Relaxed structures: In7P2As2Sb3

In In7P2As2Sb3, one Sb atom in 6 (site 1 of 3) was replaced by Se, Sn or Te. All runs used one cell of 28 atoms, in which the atoms and the lattice relaxed.

In7P2As2Sb3 (P1), relaxed in PBEsol (our DFT code):
28
Lattice="0.0006 -8.7669 0.0097 -9.5582 -2.191 -0.0033 4.0183 4.3942 -10.0004" pbc="T T T"
As -5.489 -6.569 -9.894
As -5.49 -2.186 -9.899
In 2.642 -2.186 -9.4
In 2.642 2.197 -9.404
P -1.946 -4.374 -8.551
P -1.946 0.01 -8.556
In -3.336 -2.182 -8.352
In -3.336 -6.565 -8.347
P 1.402 2.2 -7.154
P 1.402 -2.183 -7.149
In 0.018 -4.375 -6.865
In 0.017 0.009 -6.87
Sb -4.577 -6.566 -5.834
Sb -4.578 -2.183 -5.838
In -6.25 -4.374 -5.453
In -6.25 0.009 -5.458
As -1.01 -4.377 -4.397
As -1.01 0.006 -4.402
In -2.457 -6.569 -4.015
In -2.457 -2.185 -4.019
Sb -7.118 -8.764 -2.788
Sb -7.118 -4.38 -2.793
In 0.763 -4.381 -2.443
In 0.763 0.003 -2.448
Sb -3.375 -6.574 -1.366
Sb -3.375 -2.191 -1.371
In -5.025 -8.766 -0.92
In -5.026 -4.382 -0.925

In7P2As2Sb3 (P1), relaxed in MS0 (VASP):
28
Lattice="-0.0024 -8.8051 0.0069 -9.6053 -2.2039 0.0021 4.0457 4.4115 -10.0498" pbc="T T T"
As -5.515 -2.222 -9.954
As -5.514 2.181 -9.958
In 2.647 -2.22 -9.46
In 2.648 2.183 -9.464
P -1.949 -4.411 -8.599
P -1.948 -0.009 -8.602
In -3.359 -6.619 -8.388
In -3.357 -2.216 -8.392
P 1.42 -2.181 -7.179
P 1.421 2.221 -7.183
In 0.012 -4.376 -6.878
In 0.013 0.026 -6.881
Sb -4.594 -6.584 -5.86
Sb -4.593 -2.181 -5.864
In -6.263 -4.378 -5.466
In -6.262 0.025 -5.469
As -1.018 -4.381 -4.402
As -1.017 0.022 -4.405
In -2.478 -6.576 -4.029
In -2.477 -2.174 -4.033
Sb -7.147 -8.826 -2.806
Sb -7.146 -4.424 -2.809
In 0.789 -4.423 -2.463
In 0.79 -0.02 -2.467
Sb -3.404 -6.598 -1.379
Sb -3.403 -2.196 -1.382
In -5.05 -8.796 -0.936
In -5.049 -4.394 -0.94

In7P2As2Sb3 (P1), relaxed in HSE06 (our DFT code):
28
Lattice="-0.0003 -8.8249 0 -9.5651 -2.2066 -0.0079 4.0193 4.4126 -10.0003" pbc="T T T"
As -5.502 -6.62 -9.908
As -5.502 -2.207 -9.908
In 2.637 -2.207 -9.421
In 2.638 2.206 -9.421
P -1.956 -4.412 -8.565
P -1.955 0 -8.565
In -3.35 -6.619 -8.352
In -3.35 -2.206 -8.352
P 1.404 -2.206 -7.156
P 1.404 2.206 -7.156
In 0.012 -4.412 -6.869
In 0.013 0 -6.869
Sb -4.585 -6.618 -5.835
Sb -4.585 -2.206 -5.835
In -6.241 -4.412 -5.463
In -6.241 0 -5.463
As -1.015 -4.412 -4.395
As -1.014 0 -4.394
In -2.454 -6.619 -4.021
In -2.454 -2.206 -4.021
Sb -7.134 -8.826 -2.803
Sb -7.134 -4.414 -2.803
In 0.792 -4.413 -2.453
In 0.793 -0.001 -2.453
Sb -3.395 -6.619 -1.375
Sb -3.395 -2.206 -1.375
In -5.024 -8.825 -0.942
In -5.024 -4.412 -0.942

Se substituting for Sb (site 1 of 3) in In7P2As2Sb3 (P1), 1 in 6, relaxed in PBEsol (our DFT code):
28
Lattice="0.0038 -8.7891 0.0117 -9.5252 -2.1931 -0.0004 4.0057 4.4061 -9.9777" pbc="T T T"
As -5.483 -6.578 -9.86
As -5.508 -2.191 -9.887
In 2.608 -2.193 -9.383
In 2.638 2.206 -9.353
P -1.949 -0.002 -8.563
P -1.925 -4.364 -8.54
In -3.302 -6.566 -8.329
In -3.343 -2.196 -8.347
P 1.345 -2.187 -7.153
P 1.378 2.206 -7.128
In 0.006 -4.403 -6.822
In -0.01 0.027 -6.842
Sb -4.551 -6.586 -5.802
Sb -4.56 -2.178 -5.831
In -6.223 -4.379 -5.502
In -6.227 0.01 -5.454
As -1.031 -4.395 -4.353
As -0.987 0.015 -4.341
In -2.432 -2.18 -4.03
In -2.449 -6.596 -3.945
Sb -7.067 -8.751 -2.778
Sb -7.064 -4.421 -2.825
In 0.764 -4.388 -2.435
In 0.838 -0.004 -2.417
Sb -3.323 -2.192 -1.377
Se -3.395 -6.59 -1.331
In -4.974 -8.785 -0.917
In -4.982 -4.39 -0.941

Se substituting for Sb (site 1 of 3) in In7P2As2Sb3 (P1), 1 in 6, relaxed in r2SCAN (VASP):
28
Lattice="0.0045 -8.8332 0.0075 -9.5792 -2.2033 0.0026 4.0324 4.4231 -10.0292" pbc="T T T"
As -5.512 -6.613 -9.917
As -5.535 -2.204 -9.942
In 2.632 -2.207 -9.438
In 2.651 2.213 -9.415
P -1.935 -4.392 -8.584
P -1.956 -0.004 -8.605
In -3.327 -6.604 -8.367
In -3.364 -2.21 -8.387
P 1.366 -2.202 -7.197
P 1.397 2.214 -7.17
In 0.012 -4.428 -6.86
In -0.001 0.023 -6.876
Sb -4.58 -2.194 -5.856
Sb -4.57 -6.62 -5.824
In -6.253 -4.404 -5.525
In -6.254 0.006 -5.482
As -1.028 -4.419 -4.376
As -0.992 0.011 -4.366
In -2.451 -6.629 -3.968
In -2.439 -2.196 -4.048
Sb -7.107 -8.798 -2.798
Sb -7.106 -4.439 -2.836
In 0.776 -4.412 -2.452
In 0.84 -0.003 -2.433
Sb -3.353 -2.201 -1.387
Se -3.42 -6.623 -1.336
In -5.012 -8.831 -0.921
In -5.017 -4.41 -0.941

Se substituting for Sb (site 1 of 3) in In7P2As2Sb3 (P1), 1 in 6, relaxed in HSE06 (our DFT code):
28
Lattice="0.0019 -8.813 -0.0029 -9.6075 -2.2012 -0.0038 4.0413 4.4024 -10.0049" pbc="T T T"
As -5.536 -6.605 -9.913
As -5.556 -2.21 -9.925
In 2.622 -2.211 -9.433
In 2.655 2.203 -9.403
P -1.945 -4.39 -8.573
P -1.958 -0.018 -8.581
In -3.342 -6.603 -8.374
In -3.376 -2.213 -8.375
P 1.377 -2.206 -7.178
P 1.408 2.202 -7.152
In 0.011 -4.423 -6.857
In 0.001 0.011 -6.861
Sb -4.581 -6.612 -5.828
Sb -4.593 -2.202 -5.845
In -6.268 -4.409 -5.517
In -6.264 -0.001 -5.479
As -1.033 -4.414 -4.369
As -0.998 0.005 -4.351
In -2.467 -6.62 -3.978
In -2.454 -2.197 -4.036
Sb -7.134 -8.784 -2.813
Sb -7.13 -4.434 -2.835
In 0.78 -4.404 -2.45
In 0.842 -0.007 -2.431
Sb -3.378 -2.202 -1.379
Se -3.441 -6.608 -1.35
In -5.037 -8.807 -0.94
In -5.043 -4.41 -0.946

Sn substituting for Sb (site 1 of 3) in In7P2As2Sb3 (P1), 1 in 6, relaxed in PBEsol (our DFT code):
28
Lattice="0.0014 -8.6641 0.0108 -9.6452 -2.1645 0.0186 4.0771 4.3438 -10.0292" pbc="T T T"
As -5.504 -6.488 -9.895
As -5.494 -2.161 -9.899
In 2.671 -2.157 -9.452
In 2.69 2.169 -9.447
P -1.946 -4.326 -8.548
P -1.932 0.014 -8.546
In -3.352 -6.495 -8.355
In -3.349 -2.149 -8.342
P 1.47 -2.157 -7.172
P 1.447 2.177 -7.187
In 0.047 -4.311 -6.884
In 0.057 -0.001 -6.884
Sb -4.592 -6.489 -5.841
Sb -4.6 -2.156 -5.826
In -6.302 -4.33 -5.428
In -6.31 0.016 -5.449
As -0.998 -4.327 -4.424
As -1.015 0.011 -4.437
In -2.479 -6.485 -4.003
In -2.465 -2.162 -4.013
Sb -7.186 -8.674 -2.778
Sb -7.181 -4.311 -2.772
In 0.762 -4.327 -2.452
In 0.726 0.002 -2.458
Sn -3.347 -6.498 -1.387
Sb -3.428 -2.164 -1.363
In -5.105 -8.598 -0.895
In -5.1 -4.394 -0.896

Sn substituting for Sb (site 1 of 3) in In7P2As2Sb3 (P1), 1 in 6, relaxed in r2SCAN (VASP):
28
Lattice="0.0004 -8.6891 0.0073 -9.7138 -2.1719 0.0254 4.1144 4.3527 -10.0597" pbc="T T T"
As -5.535 -6.511 -9.919
As -5.525 -2.169 -9.922
In 2.693 -2.165 -9.494
In 2.718 2.174 -9.476
P -1.956 -4.343 -8.574
P -1.942 0.013 -8.571
In -3.379 -6.517 -8.372
In -3.372 -2.157 -8.361
P 1.486 -2.166 -7.199
P 1.465 2.18 -7.207
In 0.051 -4.326 -6.904
In 0.059 -0.005 -6.903
Sb -4.616 -6.511 -5.849
Sb -4.627 -2.166 -5.838
In -6.345 0.014 -5.461
In -6.34 -4.347 -5.448
As -1 -4.341 -4.436
As -1.015 0.007 -4.446
In -2.486 -6.508 -4.008
In -2.476 -2.171 -4.028
Sb -7.239 -8.702 -2.787
Sb -7.23 -4.327 -2.783
In 0.774 -4.338 -2.461
In 0.74 -0.002 -2.463
Sn -3.379 -6.517 -1.39
Sb -3.45 -2.171 -1.366
In -5.147 -8.625 -0.899
In -5.141 -4.406 -0.898

Sn substituting for Sb (site 1 of 3) in In7P2As2Sb3 (P1), 1 in 6, relaxed in HSE06 (our DFT code):
28
Lattice="-0.0038 -8.6928 -0.0076 -9.6607 -2.1775 0.0098 4.0813 4.3393 -10.0561" pbc="T T T"
As -5.523 -6.525 -9.961
As -5.508 -2.182 -9.953
In 2.656 -2.171 -9.493
In 2.686 2.167 -9.481
P -1.959 -4.358 -8.594
P -1.944 -0.001 -8.58
In -3.386 -6.532 -8.392
In -3.373 -2.173 -8.373
P 1.474 -2.181 -7.195
P 1.453 2.168 -7.207
In 0.037 -4.34 -6.915
In 0.047 -0.019 -6.905
Sb -4.602 -6.527 -5.871
Sb -4.609 -2.182 -5.85
In -6.3 -4.364 -5.462
In -6.302 0 -5.478
As -1.001 -4.356 -4.443
As -1.009 -0.006 -4.445
In -2.491 -6.526 -4.027
In -2.471 -2.183 -4.039
Sb -7.2 -8.715 -2.821
Sb -7.191 -4.342 -2.802
In 0.774 -4.348 -2.475
In 0.745 -0.006 -2.468
Sn -3.358 -6.522 -1.408
Sb -3.433 -2.176 -1.379
In -5.131 -8.632 -0.923
In -5.124 -4.409 -0.906

Te substituting for Sb (site 1 of 3) in In7P2As2Sb3 (P1), 1 in 6, relaxed in PBEsol (our DFT code):
28
Lattice="0.0015 -8.8235 0.0103 -9.5786 -2.2042 -0.022 4.0068 4.4228 -10.0125" pbc="T T T"
As -5.521 -6.621 -9.914
As -5.534 -2.188 -9.919
In 2.631 2.215 -9.385
In 2.696 -2.203 -9.343
P -1.961 -4.393 -8.56
P -1.971 0.004 -8.571
In -3.344 -6.602 -8.374
In -3.356 -2.199 -8.39
P 1.373 -2.196 -7.147
P 1.388 2.214 -7.144
In 0.011 -4.412 -6.873
In 0.005 0.018 -6.887
Sb -4.616 -6.607 -5.858
Sb -4.596 -2.195 -5.868
In -6.266 -4.389 -5.493
In -6.263 -0.001 -5.491
As -1.019 -4.393 -4.395
As -1.005 -0.007 -4.398
In -2.43 -6.616 -4.122
In -2.472 -2.196 -4.057
Sb -7.152 -8.805 -2.822
Sb -7.165 -4.423 -2.835
In 0.749 -4.415 -2.432
In 0.782 0.007 -2.439
Te -3.406 -6.615 -1.371
Sb -3.346 -2.206 -1.386
In -5.088 -8.907 -0.93
In -5.097 -4.324 -0.944

Te substituting for Sb (site 1 of 3) in In7P2As2Sb3 (P1), 1 in 6, relaxed in r2SCAN (VASP):
28
Lattice="0.0011 -8.8698 0.0064 -9.6331 -2.2163 -0.0212 4.0318 4.4418 -10.0655" pbc="T T T"
As -5.554 -6.658 -9.972
As -5.564 -2.203 -9.975
In 2.714 -2.216 -9.4
In 2.642 2.223 -9.447
P -1.972 -4.421 -8.608
P -1.979 0 -8.616
In -3.37 -6.642 -8.418
In -3.378 -2.214 -8.431
P 1.392 -2.211 -7.19
P 1.404 2.222 -7.186
In 0.014 -4.438 -6.912
In 0.01 0.014 -6.923
Sb -4.637 -6.646 -5.885
Sb -4.616 -2.21 -5.893
In -6.295 -4.416 -5.522
In -6.293 -0.005 -5.521
As -1.02 -4.418 -4.419
As -1.008 -0.009 -4.42
In -2.434 -6.652 -4.15
In -2.48 -2.21 -4.075
Sb -7.208 -4.446 -2.852
Sb -7.195 -8.854 -2.843
In 0.786 0.007 -2.452
In 0.759 -4.439 -2.447
Te -3.434 -6.65 -1.382
Sb -3.378 -2.217 -1.395
In -5.128 -8.956 -0.936
In -5.135 -4.346 -0.947

Te substituting for Sb (site 1 of 3) in In7P2As2Sb3 (P1), 1 in 6, relaxed in MS0 (VASP):
28
Lattice="-0.0002 -8.859 0.005 -9.6404 -2.2149 -0.0156 4.0415 4.4353 -10.0515" pbc="T T T"
As -5.569 -2.221 -9.968
As -5.54 2.19 -9.963
In 2.646 2.206 -9.457
In 2.717 -2.24 -9.386
P -1.966 -4.424 -8.604
P -1.966 -0.011 -8.597
In -3.365 -6.654 -8.386
In -3.383 -2.224 -8.432
P 1.404 -2.194 -7.163
P 1.41 2.238 -7.183
In 0.007 -4.405 -6.882
In 0.016 0.034 -6.886
Sb -4.638 -6.628 -5.867
Sb -4.609 -2.211 -5.894
In -6.287 -4.399 -5.481
In -6.27 -0.008 -5.535
As -1.044 -4.401 -4.401
As -1.009 -0.001 -4.394
In -2.449 -6.642 -4.124
In -2.5 -2.185 -4.057
Sb -7.192 -8.854 -2.868
Sb -7.212 -4.466 -2.833
In 0.761 -4.46 -2.459
In 0.818 -0.007 -2.457
Te -3.441 -6.638 -1.369
Sb -3.394 -2.204 -1.394
In -5.137 -8.932 -0.96
In -5.132 -4.335 -0.95

Te substituting for Sb (site 1 of 3) in In7P2As2Sb3 (P1), 1 in 6, relaxed in HSE06 (our DFT code):
28
Lattice="-0.0111 -8.8469 -0.001 -9.6582 -2.2238 -0.0023 4.0688 4.4274 -10.067" pbc="T T T"
As -5.552 -6.654 -9.974
As -5.557 -2.21 -9.974
In 2.669 2.219 -9.457
In 2.734 -2.21 -9.412
P -1.972 -4.423 -8.599
P -1.969 -0.01 -8.604
In -3.383 -6.637 -8.402
In -3.383 -2.217 -8.415
P 1.411 -2.213 -7.206
P 1.429 2.212 -7.197
In 0.024 -4.43 -6.911
In 0.026 0.008 -6.914
Sb -4.639 -6.643 -5.871
Sb -4.617 -2.221 -5.881
In -6.304 -4.421 -5.515
In -6.293 -0.017 -5.512
As -1.017 -4.413 -4.416
As -1.001 -0.018 -4.411
In -2.437 -6.64 -4.135
In -2.48 -2.211 -4.063
Sb -7.209 -8.846 -2.844
Sb -7.208 -4.448 -2.845
In 0.775 -4.425 -2.459
In 0.806 0.004 -2.46
Te -3.457 -6.642 -1.373
Sb -3.398 -2.217 -1.386
In -5.158 -8.936 -0.923
In -5.152 -4.343 -0.928
